Relaxed structures: In2Ga3AlSb6

One point defect at a time was put into In2Ga3AlSb6: In vacancy (site 2 of 2); In-on-Sb antisite (site 1 of 6). The perfect cell has 24 atoms. Its lattice was held, and the atoms relaxed.

In2Ga3AlSb6 (P1), relaxed in PBE (VASP):
24
Lattice="0.0009 -8.9929 -0.0042 -2.5905 -4.4927 7.3519 -9.0903 2.2457 -7.3606" pbc="T T T"
Ga -10.365 -8.994 -3.654
Ga -6.49 -6.746 -3.682
Ga -10.365 -4.497 -3.652
Ga -6.491 -2.25 -3.68
Sb -3.892 -6.746 -2.853
Sb -3.893 -2.249 -2.851
Sb -7.778 -8.993 -2.756
Sb -7.779 -4.497 -2.754
Al -7.796 -8.99 -0.012
In -11.642 -6.743 -0.029
In -3.911 -6.745 -0.008
Al -7.796 -4.494 -0.01
In -11.643 -2.247 -0.027
In -3.912 -2.249 -0.006
Sb -8.981 -11.238 0.943
Sb -8.982 -6.741 0.945
Sb -5.306 -8.993 0.96
Sb -1.288 -6.744 1.033
Sb -5.307 -4.496 0.962
Sb -1.289 -2.248 1.035
Ga -5.209 -8.991 3.641
Ga -5.209 -4.495 3.643
Sb -2.609 -8.99 4.485
Sb -2.61 -4.494 4.487

A neutral In vacancy (site 2 of 2) in In2Ga3AlSb6 (P1), 24-atom cell, relaxed in PBE (VASP):
23
Lattice="0.0009 -8.9929 -0.0042 -2.5905 -4.4927 7.3519 -9.0903 2.2457 -7.3606" pbc="T T T"
In -9.058 -2.138 -7.317
Ga -6.457 -6.748 -3.672
Ga -10.376 -4.501 -3.648
Ga -6.395 -2.255 -3.64
Sb -3.857 -6.743 -2.815
Sb -7.782 -0.014 -2.792
Sb -7.761 -4.491 -2.75
Sb -3.854 -2.242 -2.639
Al -7.738 -9.031 -0.018
Al -7.66 -4.453 0.015
In -0.076 -0.129 0.033
In -4.021 -6.73 0.081
Sb -5.148 -9.299 0.865
Sb -5.087 -4.138 0.885
Sb -9.018 -2.267 0.944
Sb -1.765 -2.288 0.905
Sb -8.895 -6.723 0.959
Sb -1.301 -6.733 1.014
Ga -5.237 -8.954 3.591
Ga -5.235 -4.526 3.593
Ga -1.302 -2.255 3.596
Sb -2.62 -9.007 4.501
Sb -2.627 -4.487 4.503

A neutral In-on-Sb antisite (site 1 of 6) in In2Ga3AlSb6 (P1), 24-atom cell, relaxed in PBE (VASP):
24
Lattice="0.0009 -8.9929 -0.0042 -2.5905 -4.4927 7.3519 -9.0903 2.2457 -7.3606" pbc="T T T"
Ga -6.473 -6.736 -3.67
Ga -10.361 -4.501 -3.675
Ga -6.498 -2.255 -3.684
Ga -10.293 -8.997 -3.584
Sb -3.875 -6.743 -2.85
Sb -3.905 -2.251 -2.867
Sb -7.784 -4.497 -2.756
Sb -7.732 -8.99 -2.713
Al -7.791 -8.975 0.021
In -11.657 -6.686 -0.036
In -3.919 -6.743 -0.001
Al -7.814 -4.506 -0.009
In -11.608 -2.306 -0.034
In -3.907 -2.253 -0.026
Sb -5.302 -8.999 0.947
Sb -9.008 -6.742 0.945
Sb -5.324 -4.491 0.934
Sb -8.962 -11.233 0.951
Sb -1.276 -6.755 1.001
In -1.393 -2.235 1.107
Ga -5.216 -8.986 3.623
Ga -5.227 -4.499 3.615
Sb -2.606 -8.992 4.459
Sb -2.612 -4.501 4.457
